Relaxed structures: Fe13Co3

In Fe13Co3, every Co atom was replaced by Mn or Ni. Each began in the structure of Fe13Co3, and the atoms and the lattice relaxed within its symmetry.

Fe13Ni3 (P4/mmm), spin-polarized, relaxed in PBE (VASP):
{"group": "P4/mmm", "cell": {"a": 5.694, "c": 5.734}, "sites": [["Fe", "1b", 0, 0, 0.5], ["Fe", "2e", 0, 0.5, 0.5], ["Fe", "2f", 0, 0.5, 0], ["Fe", "8r", 0.2495, 0.2495, 0.2507], ["Ni", "1a", 0, 0, 0], ["Ni", "1c", 0.5, 0.5, 0], ["Ni", "1d", 0.5, 0.5, 0.5]]}
